Relaxed structures: NaBiO3

Shear strain was applied to NaBiO3 between [11-20] and [1-100]. The strain is the decrease of the right angle between them, in hundredths of a radian. Indices refer to the conventional cell of the ordered crystal (R-3). Only the atoms relaxed in the strained cells.

NaBiO3 (R-3), +1.8% shear strain between [11-20] and [1-100], relaxed in PBEsol (Quantum ESPRESSO):
{"group": "P-1", "cell": {"a": 5.569, "b": 5.613, "c": 6.224, "alpha": 63.5, "beta": 63.57, "gamma": 60.78}, "sites": [["Bi", "2i", 0.3434, 0.3414, 0.9703], ["Na", "2i", 0.1396, 0.1381, 0.5862], ["O", "2i", 0.0558, 0.4643, 0.7745], ["O", "2i", 0.2955, 0.9413, 0.2252], ["O", "2i", 0.4628, 0.7041, 0.7745]]}

NaBiO3 (R-3), +3.6% shear strain between [11-20] and [1-100], relaxed in PBEsol (Quantum ESPRESSO):
{"group": "P-1", "cell": {"a": 5.525, "b": 5.614, "c": 6.211, "alpha": 63.73, "beta": 63.89, "gamma": 61.56}, "sites": [["Bi", "2i", 0.3435, 0.3395, 0.9703], ["Na", "2i", 0.1414, 0.1384, 0.5862], ["O", "2i", 0.0539, 0.4653, 0.7745], ["O", "2i", 0.2956, 0.9403, 0.225], ["O", "2i", 0.4626, 0.7035, 0.7744]]}

NaBiO3 (R-3), +5.4% shear strain between [11-20] and [1-100], relaxed in PBEsol (Quantum ESPRESSO):
{"group": "P-1", "cell": {"a": 5.482, "b": 5.615, "c": 6.198, "alpha": 63.97, "beta": 64.21, "gamma": 62.34}, "sites": [["Bi", "2i", 0.3435, 0.3377, 0.9704], ["Na", "2i", 0.1433, 0.1387, 0.5861], ["O", "2i", 0.052, 0.4661, 0.7746], ["O", "2i", 0.2957, 0.9392, 0.2249], ["O", "2i", 0.4625, 0.7028, 0.7742]]}
